Relaxed structures: Mg2GeSe4

Hydrostatic pressure was applied to Mg2GeSe4. The atoms and the lattice relaxed at each pressure.

Mg2GeSe4 (Fd-3m), relaxed in BLYP (Quantum ESPRESSO):
{"group": "Fd-3m", "origin": 2, "cell": {"a": 11.195}, "sites": [["Ge", "8b", 0.125, 0.125, 0.625], ["Mg", "16c", 0, 0, 0], ["Se", "32e", 0.0046, 0.0046, 0.2454]]}

Mg2GeSe4 (Fd-3m), relaxed in r2SCAN+D3(BJ)-ATM (our DFT code):
{"group": "Fd-3m", "origin": 2, "cell": {"a": 10.839}, "sites": [["Ge", "8b", 0.125, 0.125, 0.625], ["Mg", "16c", 0, 0, 0], ["Se", "32e", 0.0028, 0.0028, 0.2472]]}

Mg2GeSe4 (Fd-3m), relaxed in TM (VASP):
{"group": "Fd-3m", "origin": 2, "cell": {"a": 10.833}, "sites": [["Ge", "8b", 0.125, 0.125, 0.625], ["Mg", "16c", 0, 0, 0], ["Se", "32e", 0.0031, 0.0031, 0.2469]]}

Mg2GeSe4 (Fd-3m), relaxed in PBE0 (VASP):
{"group": "Fd-3m", "origin": 2, "cell": {"a": 10.842}, "sites": [["Ge", "8b", 0.125, 0.125, 0.625], ["Mg", "16c", 0, 0, 0], ["Se", "32e", 0.0021, 0.0021, 0.2479]]}

Mg2GeSe4 (Fd-3m), at 1.5 GPa, relaxed in r2SCAN (our DFT code):
{"group": "Fd-3m", "origin": 2, "cell": {"a": 10.804}, "sites": [["Ge", "8b", 0.125, 0.125, 0.625], ["Mg", "16c", 0, 0, 0], ["Se", "32e", 0.0028, 0.0028, 0.2472]]}

Mg2GeSe4 (Fd-3m), at 1.5 GPa, relaxed in PBEsol (our DFT code):
{"group": "Fd-3m", "origin": 2, "cell": {"a": 10.769}, "sites": [["Ge", "8b", 0.125, 0.125, 0.625], ["Mg", "16c", 0, 0, 0], ["Se", "32e", 0.0035, 0.0035, 0.2465]]}

Mg2GeSe4 (Fd-3m), at 1.5 GPa, relaxed in BLYP (Quantum ESPRESSO):
{"group": "Fd-3m", "origin": 2, "cell": {"a": 11.079}, "sites": [["Ge", "8b", 0.125, 0.125, 0.625], ["Mg", "16c", 0, 0, 0], ["Se", "32e", 0.0045, 0.0045, 0.2455]]}

Mg2GeSe4 (Fd-3m), at 1.5 GPa, relaxed in r2SCAN+D3(BJ)-ATM (our DFT code):
{"group": "Fd-3m", "origin": 2, "cell": {"a": 10.758}, "sites": [["Ge", "8b", 0.125, 0.125, 0.625], ["Mg", "16c", 0, 0, 0], ["Se", "32e", 0.0029, 0.0029, 0.2471]]}

Mg2GeSe4 (Fd-3m), at 1.5 GPa, relaxed in TM (VASP):
{"group": "Fd-3m", "origin": 2, "cell": {"a": 10.754}, "sites": [["Ge", "8b", 0.125, 0.125, 0.625], ["Mg", "16c", 0, 0, 0], ["Se", "32e", 0.0032, 0.0032, 0.2468]]}

Mg2GeSe4 (Fd-3m), at 1.5 GPa, relaxed in PBE0 (VASP):
{"group": "Fd-3m", "origin": 2, "cell": {"a": 10.763}, "sites": [["Ge", "8b", 0.125, 0.125, 0.625], ["Mg", "16c", 0, 0, 0], ["Se", "32e", 0.0023, 0.0023, 0.2477]]}

Mg2GeSe4 (Fd-3m), at 1.5 GPa, relaxed in HSE06 (VASP):
{"group": "Fd-3m", "origin": 2, "cell": {"a": 10.771}, "sites": [["Ge", "8b", 0.125, 0.125, 0.625], ["Mg", "16c", 0, 0, 0], ["Se", "32e", 0.0023, 0.0023, 0.2477]]}

Mg2GeSe4 (Fd-3m), at 3 GPa, relaxed in r2SCAN (our DFT code):
{"group": "Fd-3m", "origin": 2, "cell": {"a": 10.729}, "sites": [["Ge", "8b", 0.125, 0.125, 0.625], ["Mg", "16c", 0, 0, 0], ["Se", "32e", 0.0029, 0.0029, 0.2471]]}

Mg2GeSe4 (Fd-3m), at 3 GPa, relaxed in PBEsol (our DFT code):
{"group": "Fd-3m", "origin": 2, "cell": {"a": 10.692}, "sites": [["Ge", "8b", 0.125, 0.125, 0.625], ["Mg", "16c", 0, 0, 0], ["Se", "32e", 0.0036, 0.0036, 0.2464]]}

Mg2GeSe4 (Fd-3m), at 3 GPa, relaxed in BLYP (Quantum ESPRESSO):
{"group": "Fd-3m", "origin": 2, "cell": {"a": 10.981}, "sites": [["Ge", "8b", 0.125, 0.125, 0.625], ["Mg", "16c", 0, 0, 0], ["Se", "32e", 0.0045, 0.0045, 0.2455]]}

Mg2GeSe4 (Fd-3m), at 3 GPa, relaxed in r2SCAN+D3(BJ)-ATM (our DFT code):
{"group": "Fd-3m", "origin": 2, "cell": {"a": 10.685}, "sites": [["Ge", "8b", 0.125, 0.125, 0.625], ["Mg", "16c", 0, 0, 0], ["Se", "32e", 0.003, 0.003, 0.247]]}

Mg2GeSe4 (Fd-3m), at 3 GPa, relaxed in TM (VASP):
{"group": "Fd-3m", "origin": 2, "cell": {"a": 10.681}, "sites": [["Ge", "8b", 0.125, 0.125, 0.625], ["Mg", "16c", 0, 0, 0], ["Se", "32e", 0.0033, 0.0033, 0.2467]]}

Mg2GeSe4 (Fd-3m), at 3 GPa, relaxed in PBE0 (VASP):
{"group": "Fd-3m", "origin": 2, "cell": {"a": 10.691}, "sites": [["Ge", "8b", 0.125, 0.125, 0.625], ["Mg", "16c", 0, 0, 0], ["Se", "32e", 0.0024, 0.0024, 0.2476]]}

Mg2GeSe4 (Fd-3m), at 3 GPa, relaxed in HSE06 (VASP):
{"group": "Fd-3m", "origin": 2, "cell": {"a": 10.698}, "sites": [["Ge", "8b", 0.125, 0.125, 0.625], ["Mg", "16c", 0, 0, 0], ["Se", "32e", 0.0024, 0.0024, 0.2476]]}

Mg2GeSe4 (Fd-3m), at 4.5 GPa, relaxed in r2SCAN (our DFT code):
{"group": "Fd-3m", "origin": 2, "cell": {"a": 10.66}, "sites": [["Ge", "8b", 0.125, 0.125, 0.625], ["Mg", "16c", 0, 0, 0], ["Se", "32e", 0.003, 0.003, 0.247]]}

Mg2GeSe4 (Fd-3m), at 4.5 GPa, relaxed in PBEsol (our DFT code):
{"group": "Fd-3m", "origin": 2, "cell": {"a": 10.621}, "sites": [["Ge", "8b", 0.125, 0.125, 0.625], ["Mg", "16c", 0, 0, 0], ["Se", "32e", 0.0037, 0.0037, 0.2463]]}

Mg2GeSe4 (Fd-3m), at 4.5 GPa, relaxed in BLYP (Quantum ESPRESSO):
{"group": "Fd-3m", "origin": 2, "cell": {"a": 10.894}, "sites": [["Ge", "8b", 0.125, 0.125, 0.625], ["Mg", "16c", 0, 0, 0], ["Se", "32e", 0.0045, 0.0045, 0.2455]]}

Mg2GeSe4 (Fd-3m), at 4.5 GPa, relaxed in r2SCAN+D3(BJ)-ATM (our DFT code):
{"group": "Fd-3m", "origin": 2, "cell": {"a": 10.618}, "sites": [["Ge", "8b", 0.125, 0.125, 0.625], ["Mg", "16c", 0, 0, 0], ["Se", "32e", 0.0031, 0.0031, 0.2469]]}

Mg2GeSe4 (Fd-3m), at 4.5 GPa, relaxed in TM (VASP):
{"group": "Fd-3m", "origin": 2, "cell": {"a": 10.611}, "sites": [["Ge", "8b", 0.125, 0.125, 0.625], ["Mg", "16c", 0, 0, 0], ["Se", "32e", 0.0034, 0.0034, 0.2466]]}

Mg2GeSe4 (Fd-3m), at 4.5 GPa, relaxed in PBE0 (VASP):
{"group": "Fd-3m", "origin": 2, "cell": {"a": 10.624}, "sites": [["Ge", "8b", 0.125, 0.125, 0.625], ["Mg", "16c", 0, 0, 0], ["Se", "32e", 0.0025, 0.0025, 0.2475]]}

Mg2GeSe4 (Fd-3m), at 4.5 GPa, relaxed in HSE06 (VASP):
{"group": "Fd-3m", "origin": 2, "cell": {"a": 10.631}, "sites": [["Ge", "8b", 0.125, 0.125, 0.625], ["Mg", "16c", 0, 0, 0], ["Se", "32e", 0.0026, 0.0026, 0.2474]]}
